Relaxed structures: Al6As5Sb

In Al6As5Sb, one Al atom in 12 (site 1 of 4) was replaced by Si, Zn or Ge. All runs used one cell of 24 atoms, in which the atoms and the lattice relaxed.

Al6As5Sb (Pmm2), relaxed in HSE06 (VASP):
{"group": "Pmm2", "cell": {"a": 4.07, "b": 12.233, "c": 5.749}, "sites": [["Al", "1a", 0, 0, 0.9951], ["Al", "1d", 0.5, 0.5, 0.5311], ["Al", "2g", 0, 0.3212, 0.9931], ["Al", "2h", 0.5, 0.1637, 0.4947], ["As", "1c", 0.5, 0, 0.7481], ["As", "2g", 0, 0.1614, 0.2499], ["As", "2h", 0.5, 0.3261, 0.7505], ["Sb", "1b", 0, 0.5, 0.2491]]}

Si substituting for Al (site 1 of 4) in Al6As5Sb (Pmm2), 1 in 12, relaxed in r2SCAN (our DFT code):
24
Lattice="-4.1053 -0.0061 -5.7083 4.1053 -0.0061 -5.7083 0 -12.1899 -0.013" pbc="T T T"
As 0 -10.238 -9.975
Sb 0 -6.106 -9.983
As 0 -1.977 -9.981
Al -2.045 -6.122 -8.378
Al 2.045 -6.122 -8.378
As -2.071 -12.192 -7.17
As 2.071 -12.192 -7.17
As -2.068 -8.231 -7.087
As 2.068 -8.231 -7.087
As -2.068 -3.987 -7.142
As 2.068 -3.987 -7.142
Al 0 -12.184 -5.799
Si 0 -8.272 -5.779
Al 0 -3.935 -5.789
As 0 -10.186 -4.317
Sb 0 -6.139 -4.286
As 0 -1.972 -4.308
Al -2.054 -10.177 -2.897
Al 2.054 -10.177 -2.897
Al -2.044 -1.997 -2.902
Al 2.044 -1.997 -2.902
Al 0 -12.187 -0.04
Al 0 -8.28 -0.02
Al 0 -3.911 -0.042

Si substituting for Al (site 1 of 4) in Al6As5Sb (Pmm2), 1 in 12, relaxed in PBEsol (our DFT code):
24
Lattice="-4.1024 -0.0083 -5.6965 4.1024 -0.0083 -5.6965 0 -12.1725 -0.0177" pbc="T T T"
As 0 -10.234 -9.956
Sb 0 -6.101 -9.971
As 0 -1.977 -9.959
Al -2.038 -6.119 -8.359
Al 2.038 -6.119 -8.359
As -2.071 -12.177 -7.162
As 2.071 -12.177 -7.162
As -2.053 -8.225 -7.067
As 2.053 -8.225 -7.067
As -2.066 -3.984 -7.13
As 2.066 -3.984 -7.13
Al 0 -12.167 -5.8
Si 0 -8.257 -5.761
Al 0 -3.931 -5.78
As 0 -10.171 -4.311
Sb 0 -6.134 -4.274
As 0 -1.968 -4.302
Al -2.053 -10.161 -2.898
Al 2.053 -10.161 -2.898
Al -2.041 -1.994 -2.9
Al 2.041 -1.994 -2.9
Al 0 -8.272 -0.022
Al 0 -3.903 -0.046
Al 0 0 -0.032

Si substituting for Al (site 1 of 4) in Al6As5Sb (Pmm2), 1 in 12, relaxed in r2SCAN+rVV10 (our DFT code):
24
Lattice="-4.0957 -0.0062 -5.69 4.0957 -0.0062 -5.69 0 -12.16 -0.0131" pbc="T T T"
Sb 0 -6.091 -9.952
As 0 -10.214 -9.941
As 0 -1.971 -9.948
Al -2.04 -6.108 -8.348
Al 2.04 -6.108 -8.348
As -2.067 -12.162 -7.148
As 2.067 -12.162 -7.148
As -2.061 -8.212 -7.062
As 2.061 -8.212 -7.062
As -2.063 -3.976 -7.12
As 2.063 -3.976 -7.12
Al 0 -12.154 -5.783
Si 0 -8.252 -5.76
Al 0 -3.925 -5.772
As 0 -10.161 -4.303
Sb 0 -6.126 -4.273
As 0 -1.966 -4.295
Al -2.049 -10.152 -2.89
Al 2.049 -10.152 -2.89
Al -2.039 -1.991 -2.894
Al 2.039 -1.991 -2.894
Al 0 -12.157 -0.041
Al 0 -8.261 -0.018
Al 0 -3.901 -0.042

Si substituting for Al (site 1 of 4) in Al6As5Sb (Pmm2), 1 in 12, relaxed in HSE06 (VASP):
24
Lattice="-4.094 -0.0056 -5.6824 4.094 -0.0056 -5.6824 0 -12.223 -0.0117" pbc="T T T"
As 0 -10.265 -9.936
Sb 0 -6.122 -9.95
As 0 -1.98 -9.943
Al -2.028 -6.138 -8.329
Al 2.028 -6.138 -8.329
As -2.066 -12.225 -7.143
As 2.066 -12.225 -7.143
As -2.063 -3.997 -7.117
As 2.063 -3.997 -7.117
As -2.036 -8.253 -7.046
As 2.036 -8.253 -7.046
Al 0 -12.214 -5.771
Al 0 -3.948 -5.76
Si 0 -8.295 -5.737
As 0 -10.207 -4.295
Sb 0 -6.161 -4.263
As 0 -1.975 -4.295
Al -2.057 -10.206 -2.877
Al 2.057 -10.206 -2.877
Al -2.037 -2.002 -2.892
Al 2.037 -2.002 -2.892
Al 0 -12.22 -0.041
Al 0 -8.303 -0.017
Al 0 -3.92 -0.044

Zn substituting for Al (site 1 of 4) in Al6As5Sb (Pmm2), 1 in 12, relaxed in r2SCAN (our DFT code):
24
Lattice="-4.0165 0.0054 -5.8107 4.0165 0.0054 -5.8107 0 -12.2295 0.0115" pbc="T T T"
As 0 -10.238 -10.157
Sb 0 -6.112 -10.194
As 0 -1.948 -10.165
Al -2.041 -6.125 -8.465
Al 2.041 -6.125 -8.465
As -2.004 -12.212 -7.259
As 2.004 -12.212 -7.259
As -2.003 -8.242 -7.263
As 2.003 -8.242 -7.263
As -2.008 -3.967 -7.26
As 2.008 -3.967 -7.26
Zn 0 -8.355 -5.859
Al 0 -12.209 -5.813
Al 0 -3.915 -5.832
As 0 -10.259 -4.353
Sb 0 -6.15 -4.433
As 0 -1.965 -4.355
Al -1.986 -10.218 -2.937
Al 1.986 -10.218 -2.937
Al -2.006 -1.98 -2.926
Al 2.006 -1.98 -2.926
Al 0 -8.331 -0.066
Al 0 -12.212 -0.013
Al 0 -3.904 -0.026

Zn substituting for Al (site 1 of 4) in Al6As5Sb (Pmm2), 1 in 12, relaxed in PBEsol (our DFT code):
24
Lattice="-4.0044 0.0044 -5.8054 4.0044 0.0044 -5.8054 0 -12.2202 0.0094" pbc="T T T"
Sb 0 -6.111 -10.187
As 0 -1.947 -10.157
As 0 -10.232 -10.148
Al -2.041 -6.121 -8.459
Al 2.041 -6.121 -8.459
As -1.997 -12.202 -7.256
As 1.997 -12.202 -7.256
As -1.987 -8.238 -7.253
As 1.987 -8.238 -7.253
As -2.001 -3.966 -7.256
As 2.001 -3.966 -7.256
Zn 0 -8.35 -5.854
Al 0 -12.201 -5.807
Al 0 -3.915 -5.822
As 0 -10.244 -4.359
Sb 0 -6.159 -4.442
As 0 -1.963 -4.351
Al -1.977 -10.209 -2.934
Al 1.977 -10.209 -2.934
Al -2 -1.978 -2.922
Al 2 -1.978 -2.922
Al 0 -8.325 -0.068
Al 0 -12.202 -0.015
Al 0 -3.903 -0.023

Zn substituting for Al (site 1 of 4) in Al6As5Sb (Pmm2), 1 in 12, relaxed in r2SCAN+rVV10 (our DFT code):
24
Lattice="-4.0042 0.0054 -5.798 4.0042 0.0054 -5.798 0 -12.1963 0.0113" pbc="T T T"
Sb 0 -6.095 -10.173
As 0 -10.211 -10.133
As 0 -1.942 -10.143
Al -2.036 -6.109 -8.446
Al 2.036 -6.109 -8.446
As -1.998 -12.179 -7.244
As 1.998 -12.179 -7.244
As -1.995 -8.221 -7.245
As 1.995 -8.221 -7.245
As -2.002 -3.956 -7.246
As 2.002 -3.956 -7.246
Al 0 -12.176 -5.801
Zn 0 -8.334 -5.846
Al 0 -3.904 -5.82
Sb 0 -6.137 -4.426
As 0 -10.23 -4.344
As 0 -1.959 -4.346
Al -1.98 -10.19 -2.93
Al 1.98 -10.19 -2.93
Al -2 -1.974 -2.92
Al 2 -1.974 -2.92
Al 0 -8.31 -0.065
Al 0 -12.178 -0.014
Al 0 -3.893 -0.026

Ge substituting for Al (site 1 of 4) in Al6As5Sb (Pmm2), 1 in 12, relaxed in r2SCAN (our DFT code):
24
Lattice="-4.1055 0.0024 -5.7396 4.1055 0.0024 -5.7396 0 -12.2295 0.0051" pbc="T T T"
Al 0 -8.297 -11.468
As 0 -10.256 -10.008
Sb 0 -6.103 -10.019
As 0 -1.966 -10.028
Al -2.062 -6.106 -8.425
Al 2.062 -6.106 -8.425
As -2.144 -8.236 -7.179
As 2.144 -8.236 -7.179
As -2.068 -3.978 -7.17
As 2.068 -3.978 -7.17
As -2.065 0 -7.181
As 2.065 0 -7.181
Ge 0 -8.298 -5.821
Al 0 -3.921 -5.819
Al 0 -0.011 -5.799
As 0 -10.286 -4.295
Sb 0 -6.091 -4.308
As 0 -1.978 -4.316
Al -2.043 -10.233 -2.893
Al 2.043 -10.233 -2.893
Al -2.043 -1.999 -2.908
Al 2.043 -1.999 -2.908
Al 0 -3.922 -0.029
Al 0 0 -0.019

Ge substituting for Al (site 1 of 4) in Al6As5Sb (Pmm2), 1 in 12, relaxed in PBEsol (our DFT code):
24
Lattice="-4.1015 0.0009 -5.7283 4.1015 0.0009 -5.7283 0 -12.2124 0.002" pbc="T T T"
Al 0 -8.29 -11.441
As 0 -10.249 -9.987
Sb 0 -6.095 -10.002
As 0 -1.965 -10.005
Al -2.059 -6.101 -8.407
Al 2.059 -6.101 -8.407
As -2.136 -8.229 -7.16
As 2.136 -8.229 -7.16
As -2.068 -3.974 -7.158
As 2.068 -3.974 -7.158
As -2.065 -0.002 -7.168
As 2.065 -0.002 -7.168
Ge 0 -8.286 -5.811
Al 0 -3.917 -5.811
Al 0 -0.011 -5.795
As 0 -10.269 -4.294
Sb 0 -6.087 -4.301
As 0 -1.975 -4.309
Al -2.04 -10.218 -2.892
Al 2.04 -10.218 -2.892
Al -2.04 -1.996 -2.905
Al 2.04 -1.996 -2.905
Al 0 -3.914 -0.03
Al 0 -0.001 -0.021

Ge substituting for Al (site 1 of 4) in Al6As5Sb (Pmm2), 1 in 12, relaxed in r2SCAN+rVV10 (our DFT code):
24
Lattice="-4.0955 0.0025 -5.7213 4.0955 0.0025 -5.7213 0 -12.1978 0.0053" pbc="T T T"
Al 0 -8.276 -11.427
As 0 -10.23 -9.973
Sb 0 -6.086 -9.986
As 0 -1.96 -9.994
Al -2.058 -6.091 -8.395
Al 2.058 -6.091 -8.395
As -2.139 -8.216 -7.153
As 2.139 -8.216 -7.153
As -2.061 0.001 -7.159
As 2.061 0.001 -7.159
As -2.065 -3.967 -7.148
As 2.065 -3.967 -7.148
Ge 0 -8.278 -5.805
Al 0 -3.911 -5.803
Al 0 -0.01 -5.784
As 0 -10.258 -4.283
Sb 0 -6.079 -4.298
As 0 -1.973 -4.304
Al -2.038 -10.205 -2.884
Al 2.038 -10.205 -2.884
Al -2.037 -1.993 -2.9
Al 2.037 -1.993 -2.9
Al 0 -3.911 -0.028
Al 0 0.001 -0.019

Ge substituting for Al (site 1 of 4) in Al6As5Sb (Pmm2), 1 in 12, relaxed in HSE06 (VASP):
24
Lattice="-4.0985 0.003 -5.7489 4.0985 0.003 -5.7489 0 -12.2402 0.0064" pbc="T T T"
As 0 -10.262 -10.028
Sb 0 -6.11 -10.037
As 0 -1.968 -10.048
Al -2.062 -6.111 -8.439
Al 2.062 -6.111 -8.439
As -2.14 -8.242 -7.197
As 2.14 -8.242 -7.197
As -2.061 -3.982 -7.181
As 2.061 -3.982 -7.181
As -2.058 -0.001 -7.193
As 2.058 -0.001 -7.193
Ge 0 -8.301 -5.826
Al 0 -3.915 -5.818
Al 0 -0.017 -5.799
As 0 -10.302 -4.303
Sb 0 -6.083 -4.316
As 0 -1.978 -4.314
Al -2.036 -10.243 -2.896
Al 2.036 -10.243 -2.896
Al -2.041 -2.002 -2.908
Al 2.041 -2.002 -2.908
Al 0 -12.239 -0.013
Al 0 -8.308 0.004
Al 0 -3.93 -0.029
